Relaxed structures: Ti6AlTlN2

One point defect at a time was put into Ti6AlTlN2: Al vacancy; Tl vacancy. The perfect cell has 40 atoms. Its lattice was held, and the atoms relaxed.

A neutral Al vacancy in Ti6AlTlN2 (Fm-3m), 40-atom cell, relaxed in PBE (Quantum ESPRESSO):
{"group": "Pm-3m", "cell": {"a": 8.341}, "sites": [["Al", "3c", 0, 0.5, 0.5], ["N", "8g", 0.2475, 0.2475, 0.2475], ["Ti", "12i", 0, 0.2548, 0.2548], ["Ti", "12j", 0.2533, 0.2533, 0.5], ["Tl", "1b", 0.5, 0.5, 0.5], ["Tl", "3d", 0, 0, 0.5]]}

A neutral Tl vacancy in Ti6AlTlN2 (Fm-3m), 40-atom cell, relaxed in PBE (Quantum ESPRESSO):
{"group": "Pm-3m", "cell": {"a": 8.341}, "sites": [["Al", "1b", 0.5, 0.5, 0.5], ["Al", "3d", 0, 0, 0.5], ["N", "8g", 0.2479, 0.2479, 0.2479], ["Ti", "12i", 0, 0.2487, 0.2487], ["Ti", "12j", 0.2513, 0.2513, 0.5], ["Tl", "3c", 0, 0.5, 0.5]]}
